Crystal record: K2NO8I (I-4m2)

This crystal was modelled from Cs2NO8I (I-4m2; itself made from CsSeO4 by substitution) by replacing Cs by K.

GPAW relaxed the cell in PBE, with GPAW's PBE PAW data sets, plane waves to 850 eV, Gaussian smearing of 0.1 eV. A copy was also relaxed with the machine-learned potential MACE-MPA-0.

Computing times, on virtual CPUs of a shared server
Method | k-points | One run
PBE (GPAW) | 6×6×6 | 4.1 min on 8 CPUs
r2SCAN (VASP) | 6×6×6 | not given
MACE-MPA-0 | n/a | under 1 s on 1 CPU
One run is the wall time to compute the 12-atom cell from scratch, at fixed geometry with those k-points, plus any analysis of its bands, orbitals and charges, which differs between methods.

A machine-learned potential finds that this structure, once disturbed, distorts and gains at least 11 meV per atom. The density of states is a broadened average over interpolated bands, and can be 20% or more from the value at the Fermi level itself. The orbitals' densities at the program's own Fermi level add up to more than the PBE density of states. Two such values in three are over 10% too low, and some by half. The formation energy's elemental references include the I2 molecule. The k-mesh alone can make changes of about 3% in the density of states, so its trend here is hardly resolved. A review of the runs doubts the density of states, as the average over energy may be far from the value at the Fermi level itself, and can even change the other way.

Property | Method and value
Formation energy (eV/atom) | PBE gives −0.319, MACE-MPA-0 gives −0.660
Volume per atom (Å³) | PBE gives 18.30, MACE-MPA-0 gives 19.65
Density of states within 0.4 eV of E_F (states/eV per atom) | PBE gives 0.64

It has no band gap in PBE, and the states at the Fermi level are mainly O p. In VASP, PBE gives a formation energy of −0.433 eV/atom. Local-orbital LDA in the program SIESTA disagrees on the volume per atom, giving 15.34 Å³.

At 0 K, MACE-MPA-0 finds it unstable, with imaginary vibration at the zone centre (down to 48i cm⁻¹).

data_K2NO8I
_symmetry_space_group_name_H-M 'I-4m2'
_symmetry_Int_Tables_number 119
_cell_length_a 5.658
_cell_length_b 5.658
_cell_length_c 13.718
_cell_angle_alpha 90
_cell_angle_beta 90
_cell_angle_gamma 90
loop_
_atom_site_label
_atom_site_fract_x
_atom_site_fract_y
_atom_site_fract_z
N1 0 0.5 0.25
O1 0 0.3037 0.1936
O2 0.2707 0 0.4276
I1 0 0 0.5
K1 0.5 0 0.25
K2 0 0 0